Relaxed structures: Si2CGe

One point defect at a time was put into strained Si2CGe: C vacancy; Ge-on-Si antisite; Si-on-Ge antisite. The perfect cell has 32 atoms. Its lattice was held, and the atoms relaxed.

Si2CGe (P-4m2), under -1% of biaxial strain in the (001) plane (on the ordered crystal's own axes), relaxed in PBE (Quantum ESPRESSO):
{"group": "P-4m2", "cell": {"a": 3.416, "c": 5.167}, "sites": [["C", "1b", 0.5, 0.5, 0], ["Ge", "1d", 0, 0, 0.5], ["Si", "2g", 0, 0.5, 0.1952]]}

A neutral C vacancy in Si2CGe (P-4m2), under -1% of biaxial strain in the (001) plane (on the ordered crystal's own axes), 32-atom cell, relaxed in PBE (Quantum ESPRESSO):
{"group": "I-42m", "cell": {"a": 9.662, "c": 10.334}, "sites": [["C", "2b", 0, 0, 0.5], ["C", "4c", 0, 0.5, 0], ["C", "8i", 0.2433, 0.2433, 0.5025], ["Ge", "16j", 0.0058, 0.2439, 0.7588], ["Si", "8i", 0.1219, 0.1219, 0.9342], ["Si", "8i", 0.1227, 0.1227, 0.4001], ["Si", "16j", 0.1227, 0.3723, 0.5984]]}

A neutral Ge-on-Si antisite in Si2CGe (P-4m2), under -1% of biaxial strain in the (001) plane (on the ordered crystal's own axes), 32-atom cell, relaxed in PBE (Quantum ESPRESSO):
{"group": "Fmm2", "cell": {"a": 13.664, "b": 13.664, "c": 10.334}, "sites": [["C", "8c", 0, 0.1239, 0.8751], ["C", "8c", 0, 0.1304, 0.3788], ["C", "16e", 0.2497, 0.1254, 0.3748], ["Ge", "4a", 0, 0, 0.2729], ["Ge", "8d", 0.1243, 0, 0.6241], ["Ge", "8d", 0.1303, 0, 0.1211], ["Ge", "16e", 0.1251, 0.2497, 0.1259], ["Si", "4a", 0, 0, 0.7777], ["Si", "8b", 0.25, 0.25, 0.2774], ["Si", "8c", 0, 0.2481, 0.7777], ["Si", "8d", 0.2488, 0, 0.7783], ["Si", "16e", 0.125, 0.1262, 0.4735], ["Si", "16e", 0.1253, 0.1258, 0.9718]]}

A neutral Si-on-Ge antisite in Si2CGe (P-4m2), under -1% of biaxial strain in the (001) plane (on the ordered crystal's own axes), 32-atom cell, relaxed in PBE (Quantum ESPRESSO):
{"group": "I-42m", "cell": {"a": 9.662, "c": 10.334}, "sites": [["C", "16j", 0.0002, 0.2496, 0.2493], ["Ge", "2b", 0, 0, 0.5], ["Ge", "4c", 0, 0.5, 0], ["Ge", "8i", 0.2498, 0.2498, 0.9997], ["Si", "2a", 0, 0, 0], ["Si", "8i", 0.1229, 0.1229, 0.8498], ["Si", "8i", 0.125, 0.125, 0.3474], ["Si", "16j", 0.125, 0.3744, 0.6528]]}
